Relaxed structures: CeRh3B

In CeRh3B, a fraction x of the Rh atoms was replaced by Pt. Every composition used one cell of 10 atoms with 6 of these sites, and the atoms and the lattice relaxed.

CeRh3B (Pm-3m), relaxed in PBEsol (VASP):
{"group": "Pm-3m", "cell": {"a": 4.178}, "sites": [["B", "1b", 0.5, 0.5, 0.5], ["Ce", "1a", 0, 0, 0], ["Rh", "3c", 0, 0.5, 0.5]]}

CePt2RhB (P4/mmm), spin-polarized, relaxed in PBEsol (VASP):
{"group": "P4/mmm", "cell": {"a": 4.317, "c": 4.217}, "sites": [["B", "1d", 0.5, 0.5, 0.5], ["Ce", "1a", 0, 0, 0], ["Pt", "2e", 0, 0.5, 0.5], ["Rh", "1c", 0.5, 0.5, 0]]}

CePt3B (Pm-3m), spin-polarized, relaxed in PBEsol (VASP):
{"group": "Pm-3m", "cell": {"a": 4.333}, "sites": [["B", "1b", 0.5, 0.5, 0.5], ["Ce", "1a", 0, 0, 0], ["Pt", "3c", 0, 0.5, 0.5]]}
